Relaxed structures: ScHfMo2Ga2

A uniaxial stress strained ScHfMo2Ga2 along [010]. Positive strain is tensile. Indices refer to the conventional cell of the ordered crystal (Amm2). On the hexagonal axes of the simpler crystal in which Ga and Mo aren't told apart, [010] is of the type <11-20>. The atoms and the rest of the lattice relaxed, so that the only stress is the imposed one.

ScHfMo2Ga2 (Amm2), -3% uniaxial strain along [010], relaxed in PBEsol (GPAW):
{"group": "Amm2", "cell": {"a": 8.713, "b": 5.074, "c": 9.194}, "sites": [["Ga", "4c", 0.2516, 0, 0.0032], ["Ga", "4d", 0, 0.2438, 0.4102], ["Hf", "4c", 0.1828, 0, 0.6666], ["Mo", "2a", 0, 0, 0.1653], ["Mo", "2b", 0.5, 0, 0.8322], ["Mo", "4e", 0.5, 0.2397, 0.5886], ["Sc", "4c", 0.3147, 0, 0.3327]]}

ScHfMo2Ga2 (Amm2), -1.5% uniaxial strain along [010], relaxed in PBEsol (GPAW):
{"group": "Amm2", "cell": {"a": 8.684, "b": 5.152, "c": 9.137}, "sites": [["Ga", "4c", 0.2518, 0, 0.0033], ["Ga", "4d", 0, 0.2433, 0.411], ["Hf", "4c", 0.1835, 0, 0.667], ["Mo", "2a", 0, 0, 0.166], ["Mo", "2b", 0.5, 0, 0.8317], ["Mo", "4e", 0.5, 0.2388, 0.5879], ["Sc", "4c", 0.3144, 0, 0.332]]}

ScHfMo2Ga2 (Amm2), +1.5% uniaxial strain along [010], relaxed in PBEsol (GPAW):
{"group": "Amm2", "cell": {"a": 8.633, "b": 5.309, "c": 9.027}, "sites": [["Ga", "4c", 0.2521, 0, 0.0036], ["Ga", "4d", 0, 0.2424, 0.4125], ["Hf", "4c", 0.1848, 0, 0.6679], ["Mo", "2a", 0, 0, 0.1675], ["Mo", "2b", 0.5, 0, 0.8309], ["Mo", "4e", 0.5, 0.2367, 0.5863], ["Sc", "4c", 0.3143, 0, 0.3305]]}

ScHfMo2Ga2 (Amm2), +3% uniaxial strain along [010], relaxed in PBEsol (GPAW):
{"group": "Amm2", "cell": {"a": 8.61, "b": 5.388, "c": 8.976}, "sites": [["Ga", "4c", 0.2524, 0, 0.0038], ["Ga", "4d", 0, 0.242, 0.4132], ["Hf", "4c", 0.1854, 0, 0.6684], ["Mo", "2a", 0, 0, 0.1682], ["Mo", "2b", 0.5, 0, 0.8306], ["Mo", "4e", 0.5, 0.2356, 0.5855], ["Sc", "4c", 0.3145, 0, 0.3298]]}

ScHfMo2Ga2 (Amm2), +3% uniaxial strain along [010], other dimensions held, relaxed in PBEsol (GPAW):
{"group": "Amm2", "cell": {"a": 8.658, "b": 5.388, "c": 9.081}, "sites": [["Ga", "4c", 0.2529, 0, 0.0043], ["Ga", "4d", 0, 0.2422, 0.4125], ["Hf", "4c", 0.1858, 0, 0.6681], ["Mo", "2a", 0, 0, 0.1677], ["Mo", "2b", 0.5, 0, 0.8307], ["Mo", "4e", 0.5, 0.2352, 0.586], ["Sc", "4c", 0.3149, 0, 0.3298]]}
